Relaxed structures: Zn4SSe3

One point defect at a time was put into Zn4SSe3: S vacancy; S-on-Se antisite (site 2 of 3). The perfect cell has 32 atoms. Its lattice was held, and the atoms relaxed.

A neutral S vacancy in Zn4SSe3 (Cm), 32-atom cell, relaxed in HSE06:
31
Lattice="-5.4009 -1.9912 -6.7908 -6.6026 5.9736 0.0011 1.2017 7.9647 -6.792" pbc="T T T"
Se -10.23 9.962 -12.295
Zn -7.905 9.442 -12.074
S -7.19 7.862 -10.57
Zn -4.839 7.991 -10.184
Zn -4.859 4.019 -10.144
Se -4.059 6.012 -8.955
Se -4.323 10.093 -9.014
Se -4.199 2.011 -8.89
Zn -1.475 6.128 -8.868
Zn -8.384 4.015 -8.525
Zn -8.368 7.954 -8.461
Se -7.839 10.057 -7.293
Se -7.753 1.981 -7.204
Se -1.187 8.022 -7.245
Se -7.777 5.945 -7.111
Zn -5.356 -1.899 -6.791
Zn -5.314 5.948 -6.822
Zn -5.436 9.935 -6.841
Zn -5.289 1.983 -6.687
Se -4.788 7.978 -5.503
Se -4.627 -0.025 -5.406
Se -4.893 4.011 -5.383
Zn -2.423 3.999 -5.047
Zn -2.366 7.882 -5.043
Zn -8.766 5.75 -4.709
S -1.8 2.016 -3.835
S -1.79 5.953 -3.798
Zn -6.629 4.164 -3.416
Zn -6.089 8.004 -3.386
Se -5.426 5.989 -2.155
Zn -3.038 2.043 -1.827

A neutral S vacancy in Zn4SSe3 (Cm), 32-atom cell, relaxed in PBEsol:
31
Lattice="-5.3364 -1.9671 -6.7085 -6.524 5.9012 0.0013 1.1875 7.8682 -6.7098" pbc="T T T"
Se -10.116 9.848 -12.146
Zn -7.813 9.324 -11.919
S -7.101 7.755 -10.432
Zn -4.783 7.893 -10.061
Zn -4.805 3.978 -10.018
Se -4.286 9.988 -8.918
Se -4.145 1.989 -8.781
Se -3.988 5.943 -8.846
Zn -1.418 6.066 -8.821
Zn -8.283 3.965 -8.421
Zn -8.262 7.855 -8.351
Se -1.18 7.922 -7.17
Se -7.752 9.954 -7.216
Se -7.651 1.958 -7.111
Se -7.687 5.868 -7.006
Zn -5.372 9.818 -6.758
Zn -5.296 -1.867 -6.711
Zn -5.245 5.871 -6.746
Zn -5.215 1.955 -6.598
Se -4.737 7.881 -5.437
Se -4.549 -0.029 -5.33
Se -4.847 3.965 -5.3
Zn -2.395 3.949 -4.987
Zn -2.339 7.787 -4.985
Zn -8.64 5.637 -4.607
S -1.784 1.984 -3.795
S -1.769 5.879 -3.752
Zn -6.596 4.121 -3.381
Zn -6.024 7.909 -3.344
Se -5.366 5.907 -2.137
Zn -3.011 2.027 -1.809

A neutral S vacancy in Zn4SSe3 (Cm), 32-atom cell, relaxed in r2SCAN:
31
Lattice="-5.3679 -1.9782 -6.748 -6.5622 5.9346 0.0011 1.1943 7.9127 -6.7491" pbc="T T T"
Se -10.168 9.9 -12.216
Zn -7.86 9.371 -11.998
S -7.144 7.805 -10.499
Zn -4.831 3.998 -10.078
Zn -4.81 7.939 -10.121
Se -4.306 10.036 -8.962
Se -4.024 5.976 -8.899
Zn -1.438 6.098 -8.852
Se -4.172 2 -8.833
Zn -8.333 3.99 -8.471
Zn -8.315 7.901 -8.402
Se -7.793 10.001 -7.253
Se -7.702 1.97 -7.153
Se -1.182 7.969 -7.206
Se -7.731 5.904 -7.057
Zn -5.279 5.907 -6.784
Zn -5.404 9.872 -6.796
Zn -5.324 -1.88 -6.748
Zn -5.251 1.968 -6.64
Se -4.761 7.926 -5.469
Se -4.586 -0.027 -5.366
Se -4.869 3.987 -5.343
Zn -2.409 3.971 -5.017
Zn -2.352 7.829 -5.014
Zn -8.696 5.678 -4.645
S -1.791 1.998 -3.814
S -1.779 5.913 -3.774
Zn -6.622 4.145 -3.397
Zn -6.055 7.954 -3.364
Se -5.396 5.948 -2.144
Zn -3.025 2.036 -1.819

A neutral S vacancy in Zn4SSe3 (Cm), 32-atom cell, relaxed in r2SCAN+rVV10:
31
Lattice="-5.3442 -1.9703 -6.7173 -6.5342 5.9109 0.0019 1.19 7.8812 -6.7192" pbc="T T T"
Se -10.125 9.868 -12.158
Zn -7.82 9.35 -11.929
S -7.112 7.772 -10.446
Zn -4.789 7.907 -10.075
Zn -4.812 3.985 -10.03
Se -3.998 5.954 -8.857
Se -4.29 10.001 -8.924
Se -4.152 1.992 -8.793
Zn -1.421 6.073 -8.839
Zn -8.298 3.973 -8.432
Zn -8.276 7.868 -8.357
Se -1.182 7.935 -7.182
Se -7.763 9.97 -7.224
Se -7.664 1.964 -7.116
Se -7.7 5.878 -7.016
Zn -5.254 5.884 -6.754
Zn -5.381 9.837 -6.762
Zn -5.306 -1.869 -6.72
Zn -5.223 1.959 -6.608
Se -4.742 7.896 -5.444
Se -4.559 -0.028 -5.34
Se -4.85 3.972 -5.313
Zn -2.397 3.953 -4.997
Zn -2.341 7.798 -4.995
Zn -8.656 5.633 -4.613
S -1.787 1.984 -3.803
S -1.772 5.888 -3.757
Zn -6.599 4.12 -3.388
Zn -6.032 7.922 -3.349
Se -5.375 5.917 -2.138
Zn -3.015 2.033 -1.812

A neutral S-on-Se antisite (site 2 of 3) in Zn4SSe3 (Cm), 32-atom cell, relaxed in HSE06:
32
Lattice="-5.4009 -1.9912 -6.7908 -6.6026 5.9736 0.0011 1.2017 7.9647 -6.792" pbc="T T T"
Se -10.185 9.962 -12.257
Zn -7.756 9.946 -11.805
S -7.189 7.952 -10.605
Zn -4.869 4.048 -10.15
Zn -4.866 7.897 -10.154
Se -4.209 2.004 -8.938
S -4.211 5.973 -8.939
Se -4.214 9.943 -8.941
Zn -8.369 3.983 -8.552
Zn -1.855 5.975 -8.568
Zn -8.369 7.963 -8.549
Se -7.798 1.989 -7.208
Se -7.779 5.973 -7.218
Se -1.214 7.952 -7.222
Se -7.819 9.971 -7.22
Zn -5.334 5.974 -6.864
Zn -5.371 1.983 -6.776
Zn -5.39 9.973 -6.788
Se -4.786 -0.017 -5.474
Se -4.781 3.997 -5.501
Se -4.785 7.96 -5.514
Zn -2.358 3.992 -5.014
Zn -8.958 5.969 -5.027
Zn -2.367 7.969 -5.02
S -1.81 1.993 -3.829
S -8.432 3.98 -3.815
S -1.79 5.987 -3.815
Zn -6.106 3.978 -3.415
Zn -6.091 7.971 -3.421
Se -5.412 5.973 -2.153
Zn -2.971 1.99 -1.76
Zn -6.587 5.964 -0.003

A neutral S-on-Se antisite (site 2 of 3) in Zn4SSe3 (Cm), 32-atom cell, relaxed in PBEsol:
32
Lattice="-5.3364 -1.9671 -6.7085 -6.524 5.9012 0.0013 1.1875 7.8682 -6.7098" pbc="T T T"
Se -10.062 9.841 -12.105
Zn -7.66 9.825 -11.657
S -7.102 7.856 -10.477
Zn -4.814 4.002 -10.025
Zn -4.81 7.799 -10.029
Se -4.158 1.98 -8.831
S -4.16 5.901 -8.832
Se -4.163 9.823 -8.835
Zn -8.267 3.935 -8.451
Zn -1.835 5.902 -8.468
Zn -8.268 7.867 -8.449
Se -7.705 1.965 -7.12
Se -7.685 5.901 -7.129
Se -1.201 7.854 -7.134
Se -7.728 9.851 -7.132
Zn -5.268 5.901 -6.785
Zn -5.306 1.959 -6.693
Zn -5.326 9.854 -6.706
Se -4.728 -0.017 -5.406
Se -4.724 3.95 -5.433
Se -4.728 7.864 -5.447
Zn -8.849 5.897 -4.962
Zn -2.337 7.873 -4.955
Zn -2.327 3.945 -4.949
S -1.79 1.969 -3.784
S -8.334 3.931 -3.768
S -1.768 5.915 -3.77
Zn -6.039 3.93 -3.375
Zn -6.023 7.874 -3.382
Se -5.346 5.901 -2.128
Zn -2.933 1.966 -1.741
Zn -6.508 5.89 -0.003

A neutral S-on-Se antisite (site 2 of 3) in Zn4SSe3 (Cm), 32-atom cell, relaxed in r2SCAN:
32
Lattice="-5.3679 -1.9782 -6.748 -6.5622 5.9346 0.0011 1.1943 7.9127 -6.7491" pbc="T T T"
Se -10.122 9.897 -12.178
Zn -7.707 9.881 -11.728
S -7.144 7.9 -10.538
Zn -4.84 4.023 -10.086
Zn -4.837 7.844 -10.089
Se -4.184 1.991 -8.882
S -4.186 5.934 -8.883
Se -4.189 9.878 -8.886
Zn -8.318 3.957 -8.499
Zn -1.845 5.936 -8.516
Zn -8.318 7.911 -8.497
Se -7.75 1.976 -7.162
Se -7.731 5.934 -7.172
Se -1.207 7.9 -7.177
Se -7.772 9.907 -7.174
Zn -5.3 5.935 -6.822
Zn -5.338 1.97 -6.733
Zn -5.357 9.909 -6.745
Se -4.751 3.971 -5.466
Se -4.755 7.909 -5.479
Se -4.755 -0.017 -5.439
Zn -2.342 3.967 -4.981
Zn -8.902 5.931 -4.993
Zn -2.351 7.917 -4.987
S -1.799 1.98 -3.805
S -8.381 3.954 -3.79
S -1.778 5.948 -3.791
Zn -6.07 3.952 -3.394
Zn -6.055 7.919 -3.401
Se -5.379 5.935 -2.139
Zn -2.953 1.978 -1.751
Zn -6.547 5.925 -0.003

A neutral S-on-Se antisite (site 2 of 3) in Zn4SSe3 (Cm), 32-atom cell, relaxed in r2SCAN+rVV10:
32
Lattice="-5.3442 -1.9703 -6.7173 -6.5342 5.9109 0.0019 1.19 7.8812 -6.7192" pbc="T T T"
Se -10.077 9.858 -12.121
Zn -7.672 9.841 -11.674
S -7.113 7.869 -10.49
Zn -4.82 4.007 -10.04
Zn -4.816 7.813 -10.043
Se -4.165 1.983 -8.843
S -4.166 5.911 -8.843
Se -4.169 9.839 -8.846
Zn -8.281 3.941 -8.46
Zn -1.837 5.912 -8.478
Zn -8.282 7.88 -8.458
Se -7.716 1.968 -7.129
Se -7.697 5.91 -7.139
Se -1.202 7.868 -7.145
Se -7.739 9.867 -7.141
Zn -5.276 5.911 -6.791
Zn -5.314 1.962 -6.702
Zn -5.334 9.87 -6.715
Se -4.735 7.877 -5.455
Se -4.734 -0.018 -5.413
Se -4.73 3.956 -5.44
Zn -2.331 3.951 -4.957
Zn -8.863 5.907 -4.97
Zn -2.341 7.885 -4.964
S -1.792 1.972 -3.788
S -8.346 3.938 -3.773
S -1.771 5.925 -3.774
Zn -6.046 3.936 -3.379
Zn -6.03 7.887 -3.386
Se -5.355 5.911 -2.13
Zn -2.939 1.97 -1.742
Zn -6.518 5.9 -0.003
